Relaxed structures: HfSiO4

In HfSiO4, one Si atom in 4 was replaced by Ge, Ag or In. All runs used one cell of 24 atoms, in which the atoms and the lattice relaxed.

Ge substituting for Si in HfSiO4 (F-43m), 1 in 4, relaxed in PBE (GPAW) (doubtful):
{"group": "P-43m", "cell": {"a": 8.361}, "sites": [["Ge", "1b", 0.5, 0.5, 0.5], ["Hf", "4e", 0.245, 0.245, 0.755], ["O", "4e", 0.3786, 0.3786, 0.6214], ["O", "12i", 0.1125, 0.1125, 0.6155], ["Si", "3d", 0, 0, 0.5]]}

Ag substituting for Si in HfSiO4 (F-43m), 1 in 4, spin-polarized, relaxed in PBE (GPAW) (doubtful):
{"group": "P-42m", "cell": {"a": 8.713, "c": 7.295}, "sites": [["Ag", "1c", 0, 0, 0.5], ["Hf", "4n", 0.2523, 0.2523, 0.2611], ["O", "4n", 0.1586, 0.1586, 0.4806], ["O", "4n", 0.3941, 0.3941, 0.3677], ["O", "8o", 0.1079, 0.3839, 0.1246], ["Si", "1b", 0.5, 0.5, 0.5], ["Si", "2e", 0, 0.5, 0]]}

In substituting for Si in HfSiO4 (F-43m), 1 in 4, spin-polarized, relaxed in PBE (GPAW):
{"group": "P-43m", "cell": {"a": 8.513}, "sites": [["Hf", "4e", 0.2358, 0.2358, 0.7642], ["In", "1b", 0.5, 0.5, 0.5], ["O", "4e", 0.3637, 0.3637, 0.6363], ["O", "12i", 0.1089, 0.1089, 0.6169], ["Si", "3d", 0, 0, 0.5]]}
